Relaxed structures: Pb2Cd2SnSe5

Hydrostatic pressure was applied to Pb2Cd2SnSe5. The atoms and the lattice relaxed at each pressure.

Pb2Cd2SnSe5 (P-1), relaxed in r2SCAN (VASP):
{"group": "P-1", "cell": {"a": 7.31, "b": 8.392, "c": 9.451, "alpha": 77.26, "beta": 74.59, "gamma": 73.36}, "sites": [["Cd", "2i", 0.0003, 0.2538, 0.0004], ["Cd", "2i", 0.2025, 0.5495, 0.5977], ["Pb", "2i", 0.398, 0.352, 0.1992], ["Pb", "2i", 0.3996, 0.848, 0.2019], ["Se", "2i", 0.0819, 0.1599, 0.296], ["Se", "2i", 0.0855, 0.6463, 0.3068], ["Se", "2i", 0.2729, 0.4573, 0.8955], ["Se", "2i", 0.2729, 0.9585, 0.9017], ["Se", "2i", 0.4984, 0.732, 0.5018], ["Sn", "2i", 0.1964, 0.0501, 0.6039]]}

Pb2Cd2SnSe5 (P-1), relaxed in PBEsol (GPAW):
{"group": "P-1", "cell": {"a": 7.207, "b": 8.286, "c": 9.318, "alpha": 77.27, "beta": 74.69, "gamma": 73.35}, "sites": [["Cd", "2i", 0.001, 0.7464, 0.0011], ["Cd", "2i", 0.2014, 0.5501, 0.596], ["Pb", "2i", 0.3992, 0.352, 0.1964], ["Pb", "2i", 0.3993, 0.8487, 0.2003], ["Se", "2i", 0.0829, 0.1599, 0.2968], ["Se", "2i", 0.0866, 0.6453, 0.3078], ["Se", "2i", 0.2702, 0.4582, 0.8932], ["Se", "2i", 0.2721, 0.9586, 0.9024], ["Se", "2i", 0.4985, 0.7335, 0.5032], ["Sn", "2i", 0.1995, 0.0513, 0.5986]]}

Pb2Cd2SnSe5 (P-1), at 1 GPa, relaxed in r2SCAN (VASP):
{"group": "P-1", "cell": {"a": 7.27, "b": 8.346, "c": 9.394, "alpha": 77.26, "beta": 74.61, "gamma": 73.37}, "sites": [["Cd", "2i", 0.0006, 0.7461, 0.0004], ["Cd", "2i", 0.2021, 0.5497, 0.5971], ["Pb", "2i", 0.3985, 0.3519, 0.1982], ["Pb", "2i", 0.3994, 0.8484, 0.2014], ["Se", "2i", 0.0821, 0.1599, 0.2962], ["Se", "2i", 0.0858, 0.6464, 0.3068], ["Se", "2i", 0.2728, 0.457, 0.895], ["Se", "2i", 0.2731, 0.9584, 0.9018], ["Se", "2i", 0.4986, 0.7327, 0.5021], ["Sn", "2i", 0.1976, 0.0504, 0.6022]]}

Pb2Cd2SnSe5 (P-1), at 1 GPa, relaxed in PBEsol (GPAW):
{"group": "P-1", "cell": {"a": 7.171, "b": 8.244, "c": 9.262, "alpha": 77.27, "beta": 74.69, "gamma": 73.35}, "sites": [["Cd", "2i", 0.0015, 0.7463, 0.0017], ["Cd", "2i", 0.201, 0.5505, 0.5955], ["Pb", "2i", 0.3994, 0.352, 0.1957], ["Pb", "2i", 0.3994, 0.8488, 0.2], ["Se", "2i", 0.0828, 0.1598, 0.2965], ["Se", "2i", 0.0863, 0.6455, 0.3075], ["Se", "2i", 0.2703, 0.4584, 0.8927], ["Se", "2i", 0.2723, 0.9587, 0.902], ["Se", "2i", 0.4986, 0.7337, 0.5034], ["Sn", "2i", 0.2003, 0.0512, 0.5976]]}

Pb2Cd2SnSe5 (P-1), at 2 GPa, relaxed in r2SCAN (VASP):
{"group": "P-1", "cell": {"a": 7.234, "b": 8.302, "c": 9.34, "alpha": 77.25, "beta": 74.62, "gamma": 73.37}, "sites": [["Cd", "2i", 0.001, 0.7462, 0.001], ["Cd", "2i", 0.2016, 0.5501, 0.5967], ["Pb", "2i", 0.3987, 0.3518, 0.1976], ["Pb", "2i", 0.3994, 0.8486, 0.2008], ["Se", "2i", 0.0823, 0.1597, 0.2964], ["Se", "2i", 0.0859, 0.6465, 0.3069], ["Se", "2i", 0.2726, 0.4573, 0.8944], ["Se", "2i", 0.2733, 0.9583, 0.9016], ["Se", "2i", 0.4988, 0.7332, 0.5022], ["Sn", "2i", 0.1986, 0.0505, 0.6007]]}

Pb2Cd2SnSe5 (P-1), at 2 GPa, relaxed in PBEsol (GPAW):
{"group": "P-1", "cell": {"a": 7.137, "b": 8.204, "c": 9.213, "alpha": 77.27, "beta": 74.7, "gamma": 73.36}, "sites": [["Cd", "2i", 0.0019, 0.7463, 0.002], ["Cd", "2i", 0.2007, 0.5509, 0.5948], ["Pb", "2i", 0.3994, 0.849, 0.1998], ["Pb", "2i", 0.3997, 0.3519, 0.1948], ["Se", "2i", 0.0826, 0.16, 0.2963], ["Se", "2i", 0.0863, 0.6458, 0.3073], ["Se", "2i", 0.2704, 0.4583, 0.8922], ["Se", "2i", 0.2725, 0.9586, 0.9017], ["Se", "2i", 0.4989, 0.7339, 0.5035], ["Sn", "2i", 0.2009, 0.0514, 0.5968]]}

Pb2Cd2SnSe5 (P-1), at 3 GPa, relaxed in r2SCAN (VASP):
{"group": "P-1", "cell": {"a": 7.201, "b": 8.262, "c": 9.291, "alpha": 77.25, "beta": 74.63, "gamma": 73.37}, "sites": [["Cd", "2i", 0.0014, 0.7461, 0.0014], ["Cd", "2i", 0.2013, 0.5505, 0.5961], ["Pb", "2i", 0.3989, 0.3518, 0.1968], ["Pb", "2i", 0.3994, 0.8488, 0.2005], ["Se", "2i", 0.0824, 0.1596, 0.2964], ["Se", "2i", 0.0859, 0.6465, 0.3069], ["Se", "2i", 0.2725, 0.4574, 0.8939], ["Se", "2i", 0.2734, 0.9583, 0.9014], ["Se", "2i", 0.499, 0.7335, 0.5024], ["Sn", "2i", 0.1994, 0.0507, 0.5996]]}

Pb2Cd2SnSe5 (P-1), at 3 GPa, relaxed in PBEsol (GPAW):
{"group": "P-1", "cell": {"a": 7.106, "b": 8.167, "c": 9.165, "alpha": 77.28, "beta": 74.69, "gamma": 73.36}, "sites": [["Cd", "2i", 0.0022, 0.7462, 0.0024], ["Cd", "2i", 0.2005, 0.5512, 0.5943], ["Pb", "2i", 0.3995, 0.8491, 0.1995], ["Pb", "2i", 0.3998, 0.3519, 0.1942], ["Se", "2i", 0.0825, 0.16, 0.296], ["Se", "2i", 0.0861, 0.6459, 0.3071], ["Se", "2i", 0.2704, 0.4583, 0.8917], ["Se", "2i", 0.2726, 0.9587, 0.9013], ["Se", "2i", 0.4991, 0.734, 0.5036], ["Sn", "2i", 0.2015, 0.0514, 0.596]]}

Pb2Cd2SnSe5 (P-1), at 4 GPa, relaxed in r2SCAN (VASP):
{"group": "P-1", "cell": {"a": 7.169, "b": 8.224, "c": 9.244, "alpha": 77.25, "beta": 74.64, "gamma": 73.38}, "sites": [["Cd", "2i", 0.0017, 0.7462, 0.0017], ["Cd", "2i", 0.201, 0.5507, 0.5955], ["Pb", "2i", 0.3991, 0.3518, 0.1961], ["Pb", "2i", 0.3994, 0.8489, 0.2002], ["Se", "2i", 0.0825, 0.1596, 0.2964], ["Se", "2i", 0.0859, 0.6467, 0.3068], ["Se", "2i", 0.2724, 0.4574, 0.8933], ["Se", "2i", 0.2735, 0.9583, 0.9013], ["Se", "2i", 0.4992, 0.7339, 0.5026], ["Sn", "2i", 0.2, 0.0507, 0.5987]]}

Pb2Cd2SnSe5 (P-1), at 4 GPa, relaxed in PBEsol (GPAW):
{"group": "P-1", "cell": {"a": 7.077, "b": 8.131, "c": 9.121, "alpha": 77.29, "beta": 74.68, "gamma": 73.37}, "sites": [["Cd", "2i", 0.0025, 0.7461, 0.0027], ["Cd", "2i", 0.2003, 0.5514, 0.5938], ["Pb", "2i", 0.3995, 0.8492, 0.1993], ["Pb", "2i", 0.3999, 0.352, 0.1936], ["Se", "2i", 0.0824, 0.16, 0.2958], ["Se", "2i", 0.086, 0.6461, 0.3069], ["Se", "2i", 0.2704, 0.4584, 0.8912], ["Se", "2i", 0.2727, 0.9588, 0.901], ["Se", "2i", 0.4992, 0.7342, 0.5037], ["Sn", "2i", 0.202, 0.0514, 0.5954]]}
